Relaxed structures: Ga6SbAs5

In Ga6SbAs5, one Ga atom in 18 (site 2 of 3) was replaced by Be, Si or Cd. All runs used one cell of 36 atoms, in which the atoms and the lattice relaxed.

Be substituting for Ga (site 2 of 3) in Ga6SbAs5 (P31m), 1 in 18, relaxed in r2SCAN (VASP):
{"group": "R3", "cell": {"a": 12.075, "c": 19.926}, "sites": [["As", "3a", 0, 0, 0.0977], ["As", "3a", 0, 0, 0.4309], ["As", "3a", 0, 0, 0.7722], ["As", "9b", 0.0001, 0.6661, 0.4309], ["As", "9b", 0.2075, 0.1063, 0.9282], ["As", "9b", 0.2204, 0.7748, 0.9306], ["As", "9b", 0.2205, 0.7743, 0.2647], ["Be", "3a", 0, 0, 0.8881], ["Ga", "3a", 0, 0, 0.2212], ["Ga", "3a", 0, 0, 0.555], ["Ga", "9b", 0.0042, 0.6684, 0.5553], ["Ga", "9b", 0.0044, 0.3356, 0.5632], ["Ga", "9b", 0.2114, 0.1149, 0.7215], ["Ga", "9b", 0.2158, 0.1171, 0.0511], ["Ga", "9b", 0.2161, 0.766, 0.0536], ["Sb", "9b", 0.0001, 0.3341, 0.4312]]}

Be substituting for Ga (site 2 of 3) in Ga6SbAs5 (P31m), 1 in 18, relaxed in PBEsol (GPAW):
{"group": "R3", "cell": {"a": 12.104, "c": 19.951}, "sites": [["As", "3a", 0, 0, 0.0978], ["As", "3a", 0, 0, 0.4399], ["As", "3a", 0, 0, 0.7644], ["As", "9b", 0.0002, 0.6658, 0.0976], ["As", "9b", 0.2059, 0.1053, 0.5943], ["As", "9b", 0.2205, 0.7751, 0.5972], ["As", "9b", 0.2206, 0.7746, 0.9313], ["Be", "3a", 0, 0, 0.5548], ["Ga", "3a", 0, 0, 0.2218], ["Ga", "3a", 0, 0, 0.888], ["Ga", "9b", 0.0045, 0.6685, 0.2222], ["Ga", "9b", 0.0047, 0.3358, 0.2296], ["Ga", "9b", 0.2114, 0.114, 0.3884], ["Ga", "9b", 0.2161, 0.1164, 0.7176], ["Ga", "9b", 0.2162, 0.7665, 0.7204], ["Sb", "9b", 0.0007, 0.3334, 0.4312]]}

Si substituting for Ga (site 2 of 3) in Ga6SbAs5 (P31m), 1 in 18, relaxed in r2SCAN (VASP):
{"group": "R3", "cell": {"a": 12.203, "c": 19.935}, "sites": [["As", "3a", 0, 0, 0.0977], ["As", "3a", 0, 0, 0.4344], ["As", "3a", 0, 0, 0.7644], ["As", "9b", 0.0002, 0.6682, 0.7635], ["As", "9b", 0.2153, 0.1101, 0.5953], ["As", "9b", 0.2194, 0.1127, 0.2647], ["As", "9b", 0.2199, 0.1128, 0.9309], ["Ga", "3a", 0, 0, 0.2216], ["Ga", "3a", 0, 0, 0.8885], ["Ga", "9b", 0.0017, 0.667, 0.5543], ["Ga", "9b", 0.0019, 0.3352, 0.5623], ["Ga", "9b", 0.2142, 0.1157, 0.7201], ["Ga", "9b", 0.2153, 0.766, 0.0554], ["Ga", "9b", 0.2157, 0.1169, 0.0543], ["Sb", "9b", 0.0002, 0.3326, 0.7636], ["Si", "3a", 0, 0, 0.5559]]}

Si substituting for Ga (site 2 of 3) in Ga6SbAs5 (P31m), 1 in 18, relaxed in PBEsol (GPAW):
{"group": "R3", "cell": {"a": 12.241, "c": 19.955}, "sites": [["As", "3a", 0, 0, 0.0978], ["As", "3a", 0, 0, 0.4346], ["As", "3a", 0, 0, 0.7644], ["As", "9b", 0.0003, 0.6683, 0.7634], ["As", "9b", 0.2154, 0.11, 0.5949], ["As", "9b", 0.2194, 0.1124, 0.2648], ["As", "9b", 0.22, 0.1126, 0.9307], ["Ga", "3a", 0, 0, 0.2219], ["Ga", "3a", 0, 0, 0.8886], ["Ga", "9b", 0.0016, 0.6668, 0.5545], ["Ga", "9b", 0.0019, 0.3352, 0.562], ["Ga", "9b", 0.2145, 0.1155, 0.7201], ["Ga", "9b", 0.2159, 0.7671, 0.0559], ["Ga", "9b", 0.216, 0.1164, 0.0544], ["Sb", "9b", 0.0002, 0.3322, 0.7635], ["Si", "3a", 0, 0, 0.5559]]}

Cd substituting for Ga (site 2 of 3) in Ga6SbAs5 (P31m), 1 in 18, relaxed in r2SCAN (VASP):
{"group": "R3", "cell": {"a": 12.182, "c": 20.105}, "sites": [["As", "3a", 0, 0, 0.0969], ["As", "3a", 0, 0, 0.4302], ["As", "3a", 0, 0, 0.7583], ["As", "9b", 0.0016, 0.668, 0.4317], ["As", "9b", 0.2156, 0.7793, 0.6007], ["As", "9b", 0.2199, 0.7749, 0.2627], ["As", "9b", 0.2201, 0.7749, 0.9305], ["Cd", "3a", 0, 0, 0.8873], ["Ga", "3a", 0, 0, 0.2208], ["Ga", "3a", 0, 0, 0.554], ["Ga", "9b", 0.0007, 0.6654, 0.2219], ["Ga", "9b", 0.001, 0.3323, 0.5632], ["Ga", "9b", 0.2147, 0.7677, 0.7217], ["Ga", "9b", 0.2155, 0.1171, 0.7181], ["Ga", "9b", 0.2161, 0.7666, 0.0537], ["Sb", "9b", 0.002, 0.3338, 0.4321]]}

Cd substituting for Ga (site 2 of 3) in Ga6SbAs5 (P31m), 1 in 18, relaxed in PBEsol (GPAW):
{"group": "R3", "cell": {"a": 12.209, "c": 20.123}, "sites": [["As", "3a", 0, 0, 0.0971], ["As", "3a", 0, 0, 0.4262], ["As", "3a", 0, 0, 0.7638], ["As", "9b", 0.0017, 0.6681, 0.0983], ["As", "9b", 0.2168, 0.7783, 0.2668], ["As", "9b", 0.2201, 0.7751, 0.9293], ["As", "9b", 0.2203, 0.7751, 0.5972], ["Cd", "3a", 0, 0, 0.5541], ["Ga", "3a", 0, 0, 0.2211], ["Ga", "3a", 0, 0, 0.8877], ["Ga", "9b", 0.0004, 0.6654, 0.8886], ["Ga", "9b", 0.0006, 0.3352, 0.8961], ["Ga", "9b", 0.2151, 0.7682, 0.3883], ["Ga", "9b", 0.2156, 0.1164, 0.3849], ["Ga", "9b", 0.2165, 0.7673, 0.7206], ["Sb", "9b", 0.002, 0.3338, 0.0986]]}
